Magnetic moments of ScFe6Al6 (Immm)

The starting structure is Materials Project mp-1219472.

VASP relaxed the atoms and the lattice in PBE, with PBE PAW potentials (Al, Sc_sv, Fe_pv), a 520 eV cutoff, Gaussian smearing of 0.1 eV and 6×6×6 k-points along the computed cell's own vectors. The spins are collinear and spin–orbit coupling is left out, so no moment has an orbital part. An atom's moment is the part within a sphere round it, so the atoms' moments needn't add up to the cell's. In a test, such moments on V to Ni lay typically 0.2 to 0.4 μB from measured ordered moments. In a test, a search of spin orders like the one below ended with antiparallel spins for three in four known antiferromagnets, and with parallel ones for seven in eight ferromagnets.

Computing times, on virtual CPUs of a shared server
Method | k-points | Work | Runs | Total CPU time
PBE (VASP) | 6×6×6 | 1 cell of 13 atoms, relaxed | 6 | 3.7 h
A total includes any relaxation, mostly from another method's geometry, and further runs for band edges, spin states, other properties or references, whose cells and meshes can differ.

The PBE formation energy is against the pure elements, each relaxed by the same method, and has no fitted corrections. In a test on known compounds, such values lay typically 0.05 eV per atom from measured enthalpies, and over 0.18 in one case of ten. It doesn't show whether the crystal is stable against other compounds.

Net spin moment of the 13-atom cell: PBE gives 9.89 μB
Formation energy: PBE gives −0.396 eV/atom
Volume: PBE gives 13.70 Å³ per atom

In PBE the state given has parallel spins, and no gap or one of under 0.1 eV. Its spins started with sizes of 3 μB on Fe. The crystal was first relaxed from a start with parallel spins, and two other patterns of signs were then tried at that geometry. The first state is the one given. The nearest other had antiparallel spins that cancel, and lay 12 meV per atom of Fe above it. An order that wasn't tried may lie lower. The relaxation kept the symmetry of the atoms and their starting spins. Any distortions of under 0.02 Å were then averaged out.

The crystal is orthorhombic, Immm (No. 71), with a = 4.953 Å, b = 8.412 Å, c = 8.549 Å. These and the sites are of the conventional cell, and the computed one has 13 atoms.

Element | Site | Position | Spin moment in PBE (μB)
Al | 4i | 0, 0, 0.3430 | −0.03
Al | 4g | 0, 0.3321, 0 | −0.03
Al | 4j | 1/2, 0, 0.1832 | −0.04
Sc | 2a | 0, 0, 0 | −0.19
Fe | 8k | 1/4, 1/4, 1/4 | 1.76
Fe | 4h | 1/2, 0.2409, 0 | 1.82